Relaxed structures: MgPb4Se5

One point defect at a time was put into MgPb4Se5: Se vacancy (site 3 of 3); Mg-on-Pb antisite (site 1 of 2); Se-on-Pb antisite (site 1 of 2). The perfect cell has 30 atoms. Its lattice was held, and the atoms relaxed.

MgPb4Se5 (C2/m), relaxed in HSE06 (our DFT code):
{"group": "C2/m", "cell": {"a": 7.376, "b": 4.258, "c": 17.725, "beta": 97.97}, "sites": [["Mg", "2a", 0, 0, 0], ["Pb", "4i", 0.1039, 0.5, 0.8116], ["Pb", "4i", 0.2017, 0, 0.604], ["Se", "2d", 0, 0.5, 0.5], ["Se", "4i", 0.0974, 0, 0.2921], ["Se", "4i", 0.1933, 0.5, 0.0815]]}

MgPb4Se5 (C2/m), relaxed in PBEsol (our DFT code):
{"group": "C2/m", "cell": {"a": 7.311, "b": 4.221, "c": 17.533, "beta": 97.99}, "sites": [["Mg", "2a", 0, 0, 0], ["Pb", "4i", 0.1039, 0.5, 0.8113], ["Pb", "4i", 0.2018, 0, 0.6039], ["Se", "2d", 0, 0.5, 0.5], ["Se", "4i", 0.0976, 0, 0.2922], ["Se", "4i", 0.1934, 0.5, 0.0816]]}

MgPb4Se5 (C2/m), relaxed in LDA (CP2K):
{"group": "C2/m", "cell": {"a": 7.224, "b": 4.171, "c": 17.26, "beta": 98.02}, "sites": [["Mg", "2a", 0, 0, 0], ["Pb", "4i", 0.1033, 0.5, 0.8095], ["Pb", "4i", 0.2017, 0, 0.6033], ["Se", "2d", 0, 0.5, 0.5], ["Se", "4i", 0.0981, 0, 0.2934], ["Se", "4i", 0.1943, 0.5, 0.0841]]}

A neutral Se vacancy (site 3 of 3) in MgPb4Se5 (C2/m), 30-atom cell, relaxed in HSE06 (our DFT code):
29
Lattice="0 7.3757 0 6.3876 -3.6879 0 -2.1292 -1.2293 -17.5539" pbc="T T T"
Mg 2.129 -1.511 -17.491
Mg -1.887 -1.089 -17.495
Mg -0.244 2.6 -17.491
Se 0.147 0.085 -16.264
Se 4.11 0.087 -16.267
Se 2.13 3.516 -16.267
Pb 4.258 -2.459 -14.215
Pb 2.132 1.231 -14.223
Pb -0.001 4.917 -14.215
Se 2.129 -1.278 -12.49
Se -0.042 2.483 -12.49
Se 4.302 2.484 -12.501
Pb 0.007 0.004 -10.537
Pb 4.258 -0.002 -10.544
Pb 2.127 3.688 -10.544
Se 4.261 -2.44 -8.824
Se 2.116 1.222 -8.78
Se 0.017 4.91 -8.824
Pb 2.125 -1.225 -6.899
Pb 0.001 2.453 -6.899
Pb 4.249 2.453 -6.822
Se 0.013 0.008 -5.132
Se 4.257 -0.009 -5.131
Se 2.121 3.691 -5.131
Pb 4.257 -2.744 -3.255
Pb 2.376 1.372 -3.255
Pb -0.248 5.058 -3.255
Se 2.129 -1.23 -1.484
Se -0.001 2.459 -1.484

A neutral Se vacancy (site 3 of 3) in MgPb4Se5 (C2/m), 30-atom cell, relaxed in PBEsol (our DFT code):
29
Lattice="0 7.311 0 6.3315 -3.6555 0 -2.1105 -1.2185 -17.363" pbc="T T T"
Mg 2.112 -1.463 -17.316
Mg -1.899 -1.096 -17.318
Mg -0.211 2.56 -17.316
Se 0.138 0.08 -16.07
Se 4.083 0.078 -16.081
Se 2.109 3.497 -16.081
Pb 4.222 -2.437 -14.09
Pb 0.001 4.875 -14.09
Pb 2.116 1.222 -14.038
Se 2.11 -1.262 -12.345
Se -0.038 2.458 -12.345
Se 4.262 2.461 -12.329
Pb 0.017 0.01 -10.439
Pb 4.214 -0.006 -10.446
Pb 2.102 3.652 -10.446
Se 4.225 -2.451 -8.703
Se 2.131 1.23 -8.67
Se -0.01 4.884 -8.703
Pb 2.103 -1.222 -6.864
Pb -0.007 2.433 -6.864
Pb 4.21 2.43 -6.718
Se 4.225 -0.075 -5.047
Se 0.065 0.038 -5.046
Se 2.047 3.696 -5.047
Pb 4.216 -2.686 -3.228
Pb 2.323 1.341 -3.231
Pb -0.219 4.994 -3.228
Se 2.11 -1.212 -1.488
Se 0.005 2.433 -1.488

A neutral Se vacancy (site 3 of 3) in MgPb4Se5 (C2/m), 30-atom cell, relaxed in r2SCAN (our DFT code):
29
Lattice="0 7.3786 0 6.3901 -3.6893 0 -2.13 -1.2298 -17.6058" pbc="T T T"
Mg 2.13 -1.514 -17.54
Mg -1.886 -1.089 -17.544
Mg -0.246 2.602 -17.54
Se 0.149 0.086 -16.32
Se 4.11 0.088 -16.323
Se 2.131 3.515 -16.323
Pb 2.133 1.231 -14.269
Pb 4.26 -2.459 -14.249
Pb 0 4.919 -14.249
Se 2.13 -1.278 -12.528
Se -0.042 2.483 -12.528
Se 4.303 2.484 -12.538
Pb 0.007 0.004 -10.565
Pb 4.258 0 -10.572
Pb 2.129 3.688 -10.572
Se 4.263 -2.442 -8.852
Se 0.016 4.913 -8.852
Se 2.118 1.223 -8.806
Pb 2.125 -1.227 -6.915
Pb 0 2.454 -6.915
Pb 4.252 2.455 -6.846
Se 0.016 0.009 -5.149
Se 4.258 -0.011 -5.15
Se 2.119 3.693 -5.15
Pb 4.258 -2.746 -3.261
Pb 2.379 1.373 -3.26
Pb -0.25 5.061 -3.261
Se 2.129 -1.23 -1.49
Se -0.001 2.459 -1.49

A neutral Mg-on-Pb antisite (site 1 of 2) in MgPb4Se5 (C2/m), 30-atom cell, relaxed in HSE06 (our DFT code):
30
Lattice="0 7.3757 0 6.3876 -3.6879 0 -2.1292 -1.2293 -17.5539" pbc="T T T"
Se 0.037 0.021 -16.137
Se 4.243 -0.011 -16.13
Se 2.112 3.68 -16.13
Pb 4.256 -2.43 -14.223
Pb 2.102 1.213 -14.226
Pb 0.024 4.901 -14.223
Se 2.128 -1.237 -12.418
Se -0.007 2.462 -12.418
Se 4.263 2.461 -12.306
Pb -0.014 -0.008 -10.521
Pb 4.26 0.022 -10.52
Pb 2.15 3.678 -10.52
Se 4.259 -2.635 -8.645
Se 2.281 1.317 -8.64
Se -0.153 5.006 -8.645
Mg 4.255 2.456 -6.951
Pb 2.132 -1.229 -6.949
Pb 0.002 2.461 -6.949
Se -0.139 -0.08 -5.254
Se 4.257 0.172 -5.265
Se 2.277 3.6 -5.265
Pb 4.261 -2.476 -3.378
Pb 2.142 1.237 -3.384
Pb -0.014 4.928 -3.378
Se 2.115 -1.229 -1.459
Se -0.007 2.446 -1.459
Se 4.271 2.466 -1.525
Mg 0.023 0.013 -0.031
Mg 4.258 -0.033 -0.014
Mg 2.1 3.704 -0.014

A neutral Mg-on-Pb antisite (site 1 of 2) in MgPb4Se5 (C2/m), 30-atom cell, relaxed in PBEsol (our DFT code):
30
Lattice="0 7.311 0 6.3315 -3.6555 0 -2.1105 -1.2185 -17.363" pbc="T T T"
Se 0.025 0.014 -15.954
Se 4.213 -0.005 -15.95
Se 2.102 3.651 -15.95
Pb 4.22 -2.431 -14.064
Pb 2.104 1.215 -14.061
Pb 0.004 4.87 -14.064
Se 2.109 -1.224 -12.271
Se -0.005 2.439 -12.271
Se 4.225 2.439 -12.189
Pb 0.013 0.008 -10.409
Pb 4.222 -0.007 -10.41
Pb 2.105 3.66 -10.41
Se 4.222 -2.602 -8.558
Se 2.254 1.302 -8.551
Se -0.143 4.957 -8.558
Pb 2.11 -1.219 -6.878
Pb -0.001 2.437 -6.878
Mg 4.22 2.437 -6.875
Se -0.132 -0.076 -5.196
Se 4.219 0.162 -5.202
Se 2.25 3.573 -5.202
Pb 4.22 -2.429 -3.348
Pb 2.104 1.215 -3.348
Pb 0.006 4.869 -3.348
Se 4.229 2.441 -1.499
Se 2.099 -1.22 -1.446
Se -0.007 2.428 -1.446
Mg 0.007 0.004 -0.022
Mg 4.22 -0.011 -0.02
Mg 2.101 3.66 -0.02

A neutral Mg-on-Pb antisite (site 1 of 2) in MgPb4Se5 (C2/m), 30-atom cell, relaxed in r2SCAN (our DFT code):
30
Lattice="0 7.3786 0 6.3901 -3.6893 0 -2.13 -1.2298 -17.6058" pbc="T T T"
Se 0.035 0.02 -16.183
Se 4.246 -0.009 -16.178
Se 2.116 3.682 -16.178
Pb 4.258 -2.437 -14.261
Pb 2.108 1.217 -14.265
Pb 0.019 4.906 -14.261
Se 2.129 -1.237 -12.451
Se -0.006 2.462 -12.451
Se 4.265 2.462 -12.341
Pb -0.008 -0.005 -10.551
Pb 4.262 0.015 -10.55
Pb 2.144 3.683 -10.55
Se 4.261 -2.636 -8.669
Se 2.283 1.318 -8.663
Se -0.153 5.008 -8.669
Pb 2.132 -1.23 -6.971
Pb 0.001 2.461 -6.971
Mg 4.257 2.458 -6.972
Se -0.141 -0.082 -5.274
Se 4.258 0.173 -5.283
Se 2.279 3.602 -5.283
Pb 4.262 -2.471 -3.393
Pb 2.139 1.235 -3.397
Pb -0.009 4.926 -3.393
Se 2.117 -1.23 -1.463
Se -0.007 2.449 -1.463
Se 4.27 2.465 -1.531
Mg 0.02 0.011 -0.03
Mg 4.26 -0.028 -0.017
Mg 2.106 3.703 -0.017

A neutral Mg-on-Pb antisite (site 1 of 2) in MgPb4Se5 (C2/m), 30-atom cell, relaxed in LDA (CP2K):
30
Lattice="0 7.2236 0 6.2559 -3.6118 0 -2.0853 -1.2039 -17.0908" pbc="T T T"
Se 0.022 0.013 -15.663
Se 4.166 -0.003 -15.657
Se 2.081 3.609 -15.657
Pb 4.172 -2.403 -13.814
Pb 2.078 1.2 -13.811
Pb 0.005 4.815 -13.814
Se 2.085 -1.208 -12.064
Se -0.004 2.41 -12.064
Se 4.174 2.41 -11.995
Pb 0.01 0.006 -10.25
Pb 4.173 -0.005 -10.25
Pb 2.082 3.616 -10.25
Se 4.171 -2.546 -8.445
Se 2.203 1.272 -8.439
Se -0.12 4.885 -8.445
Pb 2.084 -1.205 -6.777
Pb -0.002 2.407 -6.777
Mg 4.161 2.402 -6.796
Se -0.111 -0.064 -5.117
Se 4.168 0.139 -5.123
Se 2.204 3.54 -5.123
Pb 4.17 -2.399 -3.313
Pb 2.077 1.199 -3.316
Pb 0.007 4.811 -3.313
Se 2.076 -1.206 -1.458
Se -0.006 2.4 -1.458
Se 4.178 2.412 -1.502
Mg -0.002 -0.001 -0.036
Mg 4.176 -0.006 -0.001
Mg 2.082 3.619 -0.001

A neutral Se-on-Pb antisite (site 1 of 2) in MgPb4Se5 (C2/m), 30-atom cell, relaxed in HSE06 (our DFT code):
30
Lattice="0 7.3757 0 6.3876 -3.6879 0 -2.1292 -1.2293 -17.5539" pbc="T T T"
Mg -2.069 -1.195 -17.496
Mg 2.144 -1.365 -17.421
Mg -0.11 2.539 -17.421
Se 0.02 0.011 -16.228
Se 4.184 0.007 -16.141
Se 2.098 3.62 -16.141
Pb 4.206 -2.508 -14.191
Pb 2.075 1.198 -14.203
Pb -0.069 4.897 -14.191
Se 2.078 -1.288 -12.45
Se -0.076 2.443 -12.45
Se 4.158 2.401 -12.527
Pb -0.121 -0.07 -10.594
Pb 4.192 -0.067 -10.554
Pb 2.038 3.664 -10.554
Se 1.92 1.109 -8.984
Se 4.195 -2.474 -8.776
Se -0.045 4.87 -8.776
Pb 2.058 -1.194 -7.109
Pb -0.005 2.379 -7.109
Se 4.014 2.318 -6.553
Se 4.318 0.316 -5.29
Se 2.432 3.581 -5.29
Se 0.263 0.152 -4.965
Pb 4.428 -2.458 -3.306
Pb 0.085 5.063 -3.306
Pb 2.129 1.229 -3.168
Se 4.599 2.655 -1.586
Se 2.275 -1.226 -1.431
Se 0.076 2.583 -1.431

A neutral Se-on-Pb antisite (site 1 of 2) in MgPb4Se5 (C2/m), 30-atom cell, relaxed in PBEsol (our DFT code) (doubtful: this method may have relaxed the cell to another structure than the given one):
30
Lattice="0 7.311 0 6.3315 -3.6555 0 -2.1105 -1.2185 -17.363" pbc="T T T"
Mg 2.138 -1.259 -17.348
Mg -0.022 2.481 -17.348
Se -0.013 -0.007 -15.995
Se 4.161 -0.037 -15.929
Se 2.049 3.622 -15.929
Pb 4.188 -2.439 -14.077
Pb 2.054 1.186 -14.058
Pb -0.018 4.846 -14.077
Se 2.053 -1.296 -12.299
Se -0.096 2.426 -12.299
Se 4.046 2.336 -12.209
Pb -0.073 -0.042 -10.481
Pb 4.138 -0.023 -10.419
Pb 2.049 3.596 -10.419
Se 1.943 1.122 -8.847
Se 4.159 -2.718 -8.481
Se -0.275 4.961 -8.481
Pb 2.091 -1.169 -6.879
Pb 0.034 2.396 -6.879
Se 4.226 2.44 -6.874
Se 4.294 0.296 -5.293
Se 2.403 3.57 -5.293
Se 0.2 0.115 -4.916
Pb 4.32 -2.418 -3.328
Pb 2.183 1.26 -3.272
Pb 0.066 4.951 -3.328
Se 4.449 2.569 -1.49
Se 2.213 -1.205 -1.428
Se 0.063 2.518 -1.428
Mg 0.07 0.04 -0.018

A neutral Se-on-Pb antisite (site 1 of 2) in MgPb4Se5 (C2/m), 30-atom cell, relaxed in r2SCAN (our DFT code):
30
Lattice="0 7.3786 0 6.3901 -3.6893 0 -2.13 -1.2298 -17.6058" pbc="T T T"
Mg 2.147 -1.359 -17.479
Mg -2.071 -1.196 -17.548
Mg -0.103 2.539 -17.479
Se 0.024 0.014 -16.282
Se 4.187 0.011 -16.194
Se 2.103 3.621 -16.194
Pb 4.206 -2.508 -14.228
Pb 2.069 1.195 -14.241
Pb -0.069 4.896 -14.228
Se 4.153 2.398 -12.554
Se 2.078 -1.289 -12.485
Se -0.078 2.444 -12.485
Pb -0.131 -0.076 -10.62
Pb 4.189 -0.072 -10.574
Pb 2.032 3.664 -10.574
Se 1.922 1.11 -9.014
Se 4.197 -2.49 -8.789
Se -0.058 4.879 -8.789
Pb 2.055 -1.19 -7.117
Pb -0.003 2.375 -7.117
Se 4.015 2.318 -6.576
Se 4.327 0.3 -5.302
Se 2.423 3.598 -5.302
Se 0.268 0.155 -4.99
Pb 4.424 -2.446 -3.33
Pb 0.093 5.054 -3.33
Pb 2.14 1.236 -3.183
Se 4.605 2.659 -1.607
Se 2.283 -1.222 -1.442
Se 0.083 2.588 -1.442
